Relaxed structures: IrPS

A uniaxial stress strained IrPS along [001]. Positive strain is tensile. The atoms and the rest of the lattice relaxed, so that the only stress is the imposed one.

IrPS (P213), relaxed in MS0 (VASP):
{"group": "P2_13", "cell": {"a": 5.639}, "sites": [["Ir", "4a", 0.0039, 0.4961, 0.5039], ["P", "4a", 0.1115, 0.6115, 0.8885], ["S", "4a", 0.1091, 0.8909, 0.3909]]}

IrPS (P213), relaxed in HSE03 (our DFT code):
{"group": "P2_13", "cell": {"a": 5.642}, "sites": [["Ir", "4a", 0.0049, 0.4951, 0.5049], ["P", "4a", 0.1116, 0.6116, 0.8884], ["S", "4a", 0.1097, 0.8903, 0.3903]]}

IrPS (P213), +1.2% uniaxial strain along [001], relaxed in HSE06 (our DFT code):
{"group": "P2_12_12_1", "cell": {"a": 5.629, "b": 5.629, "c": 5.706}, "sites": [["Ir", "4a", 0.005, 0.4952, 0.5053], ["P", "4a", 0.111, 0.6112, 0.8876], ["S", "4a", 0.1092, 0.8907, 0.3895]]}

IrPS (P213), +1.2% uniaxial strain along [001], relaxed in PBEsol (our DFT code):
{"group": "P2_12_12_1", "cell": {"a": 5.621, "b": 5.621, "c": 5.699}, "sites": [["Ir", "4a", 0.0048, 0.4955, 0.505], ["P", "4a", 0.1122, 0.6124, 0.8863], ["S", "4a", 0.1103, 0.8896, 0.3882]]}

IrPS (P213), +1.2% uniaxial strain along [001], relaxed in r2SCAN (our DFT code):
{"group": "P2_12_12_1", "cell": {"a": 5.658, "b": 5.658, "c": 5.736}, "sites": [["Ir", "4a", 0.0065, 0.4938, 0.5068], ["P", "4a", 0.111, 0.6113, 0.8877], ["S", "4a", 0.1096, 0.8903, 0.3893]]}

IrPS (P213), +1.2% uniaxial strain along [001], relaxed in MS0 (VASP):
{"group": "P2_12_12_1", "cell": {"a": 5.63, "b": 5.63, "c": 5.707}, "sites": [["Ir", "4a", 0.0041, 0.4961, 0.5043], ["P", "4a", 0.111, 0.6112, 0.8877], ["S", "4a", 0.1087, 0.8913, 0.3901]]}

IrPS (P213), +2.4% uniaxial strain along [001], relaxed in HSE06 (our DFT code):
{"group": "P2_12_12_1", "cell": {"a": 5.619, "b": 5.62, "c": 5.773}, "sites": [["Ir", "4a", 0.0053, 0.4952, 0.5058], ["P", "4a", 0.1104, 0.6108, 0.887], ["S", "4a", 0.1087, 0.8911, 0.3889]]}

IrPS (P213), +2.4% uniaxial strain along [001], relaxed in PBEsol (our DFT code):
{"group": "P2_12_12_1", "cell": {"a": 5.611, "b": 5.612, "c": 5.767}, "sites": [["Ir", "4a", 0.005, 0.4955, 0.5055], ["P", "4a", 0.1116, 0.612, 0.8856], ["S", "4a", 0.1098, 0.89, 0.3875]]}

IrPS (P213), +2.4% uniaxial strain along [001], relaxed in r2SCAN (our DFT code):
{"group": "P2_12_12_1", "cell": {"a": 5.649, "b": 5.65, "c": 5.804}, "sites": [["Ir", "4a", 0.0068, 0.4938, 0.5074], ["P", "4a", 0.1105, 0.611, 0.8872], ["S", "4a", 0.1093, 0.8906, 0.3888]]}

IrPS (P213), +2.4% uniaxial strain along [001], relaxed in MS0 (VASP):
{"group": "P2_12_12_1", "cell": {"a": 5.621, "b": 5.622, "c": 5.775}, "sites": [["Ir", "4a", 0.0044, 0.4961, 0.5049], ["P", "4a", 0.1104, 0.6109, 0.8871], ["S", "4a", 0.1083, 0.8916, 0.3896]]}

IrPS (P213), +3.6% uniaxial strain along [001], relaxed in HSE06 (our DFT code):
{"group": "P2_12_12_1", "cell": {"a": 5.611, "b": 5.612, "c": 5.841}, "sites": [["Ir", "4a", 0.0056, 0.4952, 0.5064], ["P", "4a", 0.1098, 0.6105, 0.8865], ["S", "4a", 0.1084, 0.8915, 0.3884]]}

IrPS (P213), +3.6% uniaxial strain along [001], relaxed in PBEsol (our DFT code):
{"group": "P2_12_12_1", "cell": {"a": 5.601, "b": 5.603, "c": 5.835}, "sites": [["Ir", "4a", 0.0053, 0.4955, 0.5061], ["P", "4a", 0.111, 0.6117, 0.885], ["S", "4a", 0.1095, 0.8903, 0.387]]}

IrPS (P213), +3.6% uniaxial strain along [001], relaxed in r2SCAN (our DFT code):
{"group": "P2_12_12_1", "cell": {"a": 5.64, "b": 5.642, "c": 5.872}, "sites": [["Ir", "4a", 0.0071, 0.4939, 0.5082], ["P", "4a", 0.1099, 0.6108, 0.8868], ["S", "4a", 0.1091, 0.8909, 0.3885]]}

IrPS (P213), +3.6% uniaxial strain along [001], relaxed in MS0 (VASP):
{"group": "P2_12_12_1", "cell": {"a": 5.613, "b": 5.615, "c": 5.843}, "sites": [["Ir", "4a", 0.0047, 0.4962, 0.5055], ["P", "4a", 0.1098, 0.6106, 0.8866], ["S", "4a", 0.108, 0.8919, 0.3893]]}

IrPS (P213), +3.6% uniaxial strain along [001], relaxed in HSE03 (our DFT code):
{"group": "P2_12_12_1", "cell": {"a": 5.615, "b": 5.616, "c": 5.845}, "sites": [["Ir", "4a", 0.0057, 0.4951, 0.5066], ["P", "4a", 0.1098, 0.6105, 0.8865], ["S", "4a", 0.1084, 0.8915, 0.3885]]}

IrPS (P213), +3.6% uniaxial strain along [001], other dimensions held, relaxed in HSE06 (our DFT code):
{"group": "P2_12_12_1", "cell": {"a": 5.638, "b": 5.638, "c": 5.841}, "sites": [["Ir", "4a", 0.0058, 0.4949, 0.5066], ["P", "4a", 0.1099, 0.6106, 0.8869], ["S", "4a", 0.1086, 0.8914, 0.3889]]}

IrPS (P213), +3.6% uniaxial strain along [001], other dimensions held, relaxed in PBEsol (our DFT code):
{"group": "P2_12_12_1", "cell": {"a": 5.632, "b": 5.632, "c": 5.835}, "sites": [["Ir", "4a", 0.0056, 0.4952, 0.5063], ["P", "4a", 0.1112, 0.6119, 0.8855], ["S", "4a", 0.1098, 0.8901, 0.3875]]}

IrPS (P213), +3.6% uniaxial strain along [001], other dimensions held, relaxed in r2SCAN (our DFT code):
{"group": "P2_12_12_1", "cell": {"a": 5.668, "b": 5.668, "c": 5.872}, "sites": [["Ir", "4a", 0.0073, 0.4936, 0.5082], ["P", "4a", 0.1102, 0.611, 0.887], ["S", "4a", 0.1091, 0.8909, 0.389]]}

IrPS (P213), +3.6% uniaxial strain along [001], other dimensions held, relaxed in MS0 (VASP):
{"group": "P2_12_12_1", "cell": {"a": 5.64, "b": 5.64, "c": 5.843}, "sites": [["Ir", "4a", 0.0049, 0.4959, 0.5057], ["P", "4a", 0.11, 0.6107, 0.887], ["S", "4a", 0.1082, 0.8918, 0.3896]]}
